Relaxed structures: GaAl7As8

In GaAl7As8, a fraction x of the As atoms was replaced by Sb. Every composition used one cell of 16 atoms with 8 of these sites, and the atoms and the lattice relaxed.

GaAl7As8 (Pmm2), relaxed in HSE06 (VASP):
{"group": "Pmm2", "cell": {"a": 4.014, "b": 8.028, "c": 11.351}, "sites": [["Al", "1c", 0.5, 0, 0.75], ["Al", "1d", 0.5, 0.5, 0.2502], ["Al", "1d", 0.5, 0.5, 0.75], ["Al", "2g", 0, 0.2498, 0], ["Al", "2g", 0, 0.2502, 0.5], ["As", "1a", 0, 0, 0.3755], ["As", "1a", 0, 0, 0.8749], ["As", "1b", 0, 0.5, 0.375], ["As", "1b", 0, 0.5, 0.8751], ["As", "2h", 0.5, 0.2499, 0.625], ["As", "2h", 0.5, 0.2505, 0.1247], ["Ga", "1c", 0.5, 0, 0.2499]]}

GaAl7Sb2As6 (Pmm2), relaxed in PBEsol (VASP):
{"group": "Pmm2", "cell": {"a": 4.106, "b": 8.22, "c": 11.589}, "sites": [["Al", "1c", 0.5, 0, 0.7389], ["Al", "1d", 0.5, 0.5, 0.2391], ["Al", "1d", 0.5, 0.5, 0.7513], ["Al", "2g", 0, 0.2399, 0.5047], ["Al", "2g", 0, 0.2598, 0.0049], ["As", "1a", 0, 0, 0.3752], ["As", "1b", 0, 0.5, 0.8753], ["As", "2h", 0.5, 0.2485, 0.1248], ["As", "2h", 0.5, 0.2515, 0.6248], ["Ga", "1c", 0.5, 0, 0.2511], ["Sb", "1a", 0, 0, 0.8754], ["Sb", "1b", 0, 0.5, 0.3755]]}

GaAl7Sb2As6 (Pmm2), relaxed in r2SCAN (VASP):
{"group": "Pmm2", "cell": {"a": 4.106, "b": 8.22, "c": 11.601}, "sites": [["Al", "1c", 0.5, 0, 0.7389], ["Al", "1d", 0.5, 0.5, 0.2392], ["Al", "1d", 0.5, 0.5, 0.7512], ["Al", "2g", 0, 0.2401, 0.5048], ["Al", "2g", 0, 0.26, 0.0048], ["As", "1a", 0, 0, 0.3758], ["As", "1b", 0, 0.5, 0.8752], ["As", "2h", 0.5, 0.2494, 0.1245], ["As", "2h", 0.5, 0.2512, 0.6249], ["Ga", "1c", 0.5, 0, 0.251], ["Sb", "1a", 0, 0, 0.8754], ["Sb", "1b", 0, 0.5, 0.3754]]}

GaAl7Sb4As4 (Pmm2), relaxed in PBEsol (VASP):
{"group": "Pmm2", "cell": {"a": 4.19, "b": 8.379, "c": 11.83}, "sites": [["Al", "1c", 0.5, 0, 0.74], ["Al", "1d", 0.5, 0.5, 0.2397], ["Al", "1d", 0.5, 0.5, 0.7406], ["Al", "2g", 0, 0.2491, 0.01], ["Al", "2g", 0, 0.2504, 0.5093], ["As", "2h", 0.5, 0.2489, 0.1251], ["As", "2h", 0.5, 0.25, 0.6247], ["Ga", "1c", 0.5, 0, 0.2421], ["Sb", "1a", 0, 0, 0.3745], ["Sb", "1a", 0, 0, 0.8746], ["Sb", "1b", 0, 0.5, 0.3744], ["Sb", "1b", 0, 0.5, 0.8757]]}

GaAl7Sb4As4 (Pmm2), relaxed in r2SCAN (VASP):
{"group": "Pmm2", "cell": {"a": 4.192, "b": 8.386, "c": 11.854}, "sites": [["Al", "1c", 0.5, 0, 0.7402], ["Al", "1d", 0.5, 0.5, 0.24], ["Al", "1d", 0.5, 0.5, 0.7405], ["Al", "2g", 0, 0.2493, 0.0099], ["Al", "2g", 0, 0.2504, 0.5094], ["As", "2h", 0.5, 0.2496, 0.1248], ["As", "2h", 0.5, 0.2499, 0.6248], ["Ga", "1c", 0.5, 0, 0.2417], ["Sb", "1a", 0, 0, 0.3747], ["Sb", "1a", 0, 0, 0.8748], ["Sb", "1b", 0, 0.5, 0.3747], ["Sb", "1b", 0, 0.5, 0.8754]]}

GaAl7Sb7As (Pmm2), relaxed in PBEsol (VASP):
{"group": "Pmm2", "cell": {"a": 4.324, "b": 8.646, "c": 12.176}, "sites": [["Al", "1c", 0.5, 0, 0.7495], ["Al", "1d", 0.5, 0.5, 0.2513], ["Al", "1d", 0.5, 0.5, 0.7454], ["Al", "2g", 0, 0.2362, 0.4924], ["Al", "2g", 0, 0.2479, 0.0029], ["As", "1a", 0, 0, 0.3739], ["Ga", "1c", 0.5, 0, 0.262], ["Sb", "1a", 0, 0, 0.8752], ["Sb", "1b", 0, 0.5, 0.3767], ["Sb", "1b", 0, 0.5, 0.8751], ["Sb", "2h", 0.5, 0.2455, 0.1302], ["Sb", "2h", 0.5, 0.2459, 0.6199]]}

GaAl7Sb7As (Pmm2), relaxed in r2SCAN (VASP):
{"group": "Pmm2", "cell": {"a": 4.333, "b": 8.66, "c": 12.213}, "sites": [["Al", "1c", 0.5, 0, 0.7494], ["Al", "1d", 0.5, 0.5, 0.2512], ["Al", "1d", 0.5, 0.5, 0.7455], ["Al", "2g", 0, 0.2364, 0.4925], ["Al", "2g", 0, 0.2478, 0.0028], ["As", "1a", 0, 0, 0.3748], ["Ga", "1c", 0.5, 0, 0.2621], ["Sb", "1a", 0, 0, 0.8751], ["Sb", "1b", 0, 0.5, 0.3764], ["Sb", "1b", 0, 0.5, 0.8751], ["Sb", "2h", 0.5, 0.2458, 0.13], ["Sb", "2h", 0.5, 0.246, 0.6199]]}

GaAl7Sb8 (Pmm2), relaxed in PBEsol (VASP):
{"group": "Pmm2", "cell": {"a": 4.362, "b": 8.725, "c": 12.297}, "sites": [["Al", "1c", 0.5, 0, 0.7499], ["Al", "1d", 0.5, 0.5, 0.25], ["Al", "1d", 0.5, 0.5, 0.7501], ["Al", "2g", 0, 0.2492, 0.0006], ["Al", "2g", 0, 0.2497, 0.4994], ["Ga", "1c", 0.5, 0, 0.25], ["Sb", "1a", 0, 0, 0.3737], ["Sb", "1a", 0, 0, 0.8749], ["Sb", "1b", 0, 0.5, 0.3749], ["Sb", "1b", 0, 0.5, 0.8757], ["Sb", "2h", 0.5, 0.2488, 0.1257], ["Sb", "2h", 0.5, 0.2498, 0.6247]]}

GaAl7Sb8 (Pmm2), relaxed in r2SCAN (VASP):
{"group": "Pmm2", "cell": {"a": 4.372, "b": 8.743, "c": 12.337}, "sites": [["Al", "1c", 0.5, 0, 0.7499], ["Al", "1d", 0.5, 0.5, 0.2501], ["Al", "1d", 0.5, 0.5, 0.7501], ["Al", "2g", 0, 0.2493, 0.0005], ["Al", "2g", 0, 0.2498, 0.4995], ["Ga", "1c", 0.5, 0, 0.25], ["Sb", "1a", 0, 0, 0.374], ["Sb", "1a", 0, 0, 0.8749], ["Sb", "1b", 0, 0.5, 0.3749], ["Sb", "1b", 0, 0.5, 0.8756], ["Sb", "2h", 0.5, 0.2492, 0.1255], ["Sb", "2h", 0.5, 0.2499, 0.6248]]}
